Tetragonal TiTe3 from first principles

This crystal was built from SnTe3 (P4/mmm) by replacing Sn by Ti.

Method
r2SCAN: meta-GGA DFT (VASP), gave the structure
HSE12s: hybrid DFT (VASP), at the r2SCAN geometry
PBEsol: plane-wave DFT (VASP), relaxed for itself
r2SCAN+SOC: meta-GGA DFT (VASP), at the r2SCAN geometry

Computing times, on virtual CPUs of a shared Intel Xeon server
Method | k-points | One run
r2SCAN (VASP) | 9×9×6 | not given
PBEsol (VASP) | 9×9×6 | not given
r2SCAN+SOC (VASP) | 9×9×6 | not given
revTPSS (VASP) | 9×9×6 | not given
SCAN+rVV10 (VASP) | 9×9×6 | not given
HSE12s (VASP) | 5×5×3 | not given
PBEsol+DMFT (w2dynamics) | 10×10×6 | 6.3 min on 8 CPUs
One run is the wall time to compute the 4-atom cell from scratch, at fixed geometry with those k-points, plus any analysis of its bands, orbitals and charges, which differs between methods. DMFT's k-points and times are for primitive cells, which can have fewer atoms, and one run covers its bands and all the iterations of its loop.

r2SCAN: This metal's shear constants change too much with the k-mesh or smearing to give. The Fermi velocity is from interpolated bands, which at times puts it 10 to 20% too low. HSE12s is a refit of the screened hybrid HSE06, with more exact exchange of half the range. The density of states is a broadened average over interpolated bands, and can be 20% or more from the value at the Fermi level itself. Bulk TiTe3 was computed with parallel spins. At its relaxed geometry under PBEsol, the lower of two antiparallel starts ends within 15 meV per magnetic atom, so the true order is left open.

Structure
The crystal is tetragonal (P4/mmm). Its primitive cell in POSCAR format:
TiTe3
1.0
4.3273 0 0
0 4.3273 0
0 0 6.168
Ti Te
1 3
Direct
0 0 0
0 0 0.5
0.5 0.5 0
0.5 0.5 0.5

Properties
Property | Method and value
Formation energy (eV/atom) | r2SCAN gives −0.174, PBEsol gives −0.031
Spin moment per atom (μB) | r2SCAN gives 0.49, HSE12s gives 0.40, PBEsol gives 0.49, r2SCAN+SOC gives 0.49
Volume per atom (Å³) | r2SCAN gives 28.87, PBEsol gives 27.45
Bulk modulus (GPa) | r2SCAN gives 56
Density of states at E_F (states/eV per atom) | r2SCAN gives 0.49, PBEsol gives 0.95, r2SCAN+SOC gives 0.59
Highest phonon at Γ (cm⁻¹) | PBEsol gives 176
Mean Fermi velocity (10⁵ m/s) | r2SCAN gives 7.8, PBEsol gives 4.4

It has no band gap in r2SCAN, and the states at the Fermi level are mainly Ti d and Te p. The hybrid HSE06 in the program VASP has no result, as it failed a test of convergence. Dynamical mean-field theory (PBEsol+DMFT in w2dynamics; U = 3.7 eV and J = 0.57 eV on Ti d; a static U of 2 eV on Te p) describes the paramagnet at 600 K. Such results depend on U and J, and some true Mott insulators stay metals. The paramagnet is a metal whose quasiparticles are damped, so its mass enhancement is rough. It has a mass enhancement of 5.2 and unscreened d moments of up to 1.9 μB.

Stability
At 0 K, the machine-learned potential MACE-MPA-0 finds a vibration that is very soft or unstable.